AgZnGa6 (P4/mmm)

AgZnGa6 was derived from MgZnGa6 (P4/mmm) by replacing Mg by Ag.

Method
The geometry is from r2SCAN (500 eV cutoff) under symmetry constraints. Values from the hybrid HSE06, PBEsol and the machine-learned potential PET-OMat-S follow a separate relaxation.

Computing times, on virtual CPUs of a shared Intel Xeon server
Method | k-points | One run
r2SCAN | 10×10×5 | 1.7 min on 1 CPU
PBEsol | 10×10×5 | 73 s on 1 CPU
r2SCAN+D3(BJ) | 10×10×5 | 3.2 min on 2 CPUs
HSE06 | 8×8×4 | 1.8 min on 6 CPUs
PET-OMat-S | n/a | under 1 s on 1 CPU
One run is the wall time to compute the 8-atom cell from scratch, at fixed geometry with those k-points, plus any analysis of its bands, orbitals and charges, which differs between methods.

A machine-learned potential finds that this structure, once disturbed, distorts and gains at least 14 meV per atom. r2SCAN: This metal's phonons change too much with the k-mesh or smearing to give. HSE06 tends to make a metal's bands too wide and its moments too large, so a GGA is often nearer to measurement. The density of states is a broadened average over interpolated bands, and can be 20% or more from the value at the Fermi level itself.

Structure
The crystal is tetragonal (P4/mmm). Its primitive cell in POSCAR format:
AgZnGa6
1.0
4.1078 0 0
0 4.1078 0
0 0 8.1583
Ag Zn Ga
1 1 6
Direct
0 0 0
0 0 0.5
0.5 0.5 0
0.5 0.5 0.5
0 0.5 0.2517
0 0.5 0.7483
0.5 0 0.2517
0.5 0 0.7483

Stability
At 0 K, PET-OMat-S finds almost no stiffness against one strain. In r2SCAN it is unstable against its elements.

Properties
Property | Method and value
Formation energy (eV/atom) | r2SCAN gives 0.132, HSE06 gives 0.064, PBEsol gives 0.037, PET-OMat-S gives 0.042
Volume per atom (Å³) | r2SCAN gives 17.21, HSE06 gives 17.85, PBEsol gives 17.00, PET-OMat-S gives 18.34
Density of states at E_F (states/eV per atom) | r2SCAN gives 0.32, HSE06 gives 0.30, PBEsol gives 0.33

It has no band gap in r2SCAN, and the states at the Fermi level are mainly Ga p and Ga s. It has none in HSE06 either.